Relaxed structures: Mn2Fe3

Hydrostatic pressure was applied to Mn2Fe3. The atoms and the lattice relaxed at each pressure.

Mn2Fe3 (Fmmm), spin-polarized, relaxed in r2SCAN:
{"group": "Fmmm", "cell": {"a": 2.785, "b": 4.012, "c": 20.16}, "sites": [["Fe", "4a", 0, 0, 0], ["Fe", "8i", 0, 0, 0.3985], ["Mn", "8i", 0, 0, 0.2023]]}

Mn2Fe3 (Fmmm), spin-polarized, relaxed in HSE06 (doubtful):
{"group": "Fmmm", "cell": {"a": 3.309, "b": 4.192, "c": 20.939}, "sites": [["Fe", "4a", 0, 0, 0], ["Fe", "8i", 0, 0, 0.4096], ["Mn", "8i", 0, 0, 0.1917]]}

Mn2Fe3 (Fmmm), at 3 GPa, spin-polarized, relaxed in PBEsol:
{"group": "Fmmm", "cell": {"a": 2.759, "b": 3.903, "c": 19.687}, "sites": [["Fe", "4a", 0, 0, 0], ["Fe", "8i", 0, 0, 0.3992], ["Mn", "8i", 0, 0, 0.2014]]}

Mn2Fe3 (Fmmm), at 6 GPa, spin-polarized, relaxed in PBEsol:
{"group": "Fmmm", "cell": {"a": 2.75, "b": 3.887, "c": 19.605}, "sites": [["Fe", "4a", 0, 0, 0], ["Fe", "8i", 0, 0, 0.3993], ["Mn", "8i", 0, 0, 0.2014]]}

Mn2Fe3 (Fmmm), at 6 GPa, spin-polarized, relaxed in HSE12s (doubtful):
{"group": "Fmmm", "cell": {"a": 3.068, "b": 4.234, "c": 22.152}, "sites": [["Fe", "4a", 0, 0, 0], ["Fe", "8i", 0, 0, 0.4032], ["Mn", "8i", 0, 0, 0.1953]]}

Mn2Fe3 (Fmmm), at 6 GPa, spin-polarized, relaxed in HSE06 (doubtful):
{"group": "Fmmm", "cell": {"a": 2.834, "b": 4.394, "c": 21.901}, "sites": [["Fe", "4a", 0, 0, 0], ["Fe", "8i", 0, 0, 0.4042], ["Mn", "8i", 0, 0, 0.1954]]}

Mn2Fe3 (Fmmm), at 12 GPa, spin-polarized, relaxed in PBEsol:
{"group": "Fmmm", "cell": {"a": 2.732, "b": 3.859, "c": 19.459}, "sites": [["Fe", "4a", 0, 0, 0], ["Fe", "8i", 0, 0, 0.3994], ["Mn", "8i", 0, 0, 0.2012]]}

Mn2Fe3 (Fmmm), at 12 GPa, spin-polarized, relaxed in r2SCAN:
{"group": "Fmmm", "cell": {"a": 2.748, "b": 3.925, "c": 19.787}, "sites": [["Fe", "4a", 0, 0, 0], ["Fe", "8i", 0, 0, 0.3987], ["Mn", "8i", 0, 0, 0.202]]}

Mn2Fe3 (Fmmm), at 12 GPa, spin-polarized, relaxed in HSE12s (doubtful):
{"group": "Fmmm", "cell": {"a": 3.209, "b": 4.138, "c": 20.781}, "sites": [["Fe", "4a", 0, 0, 0], ["Fe", "8i", 0, 0, 0.4084], ["Mn", "8i", 0, 0, 0.1933]]}
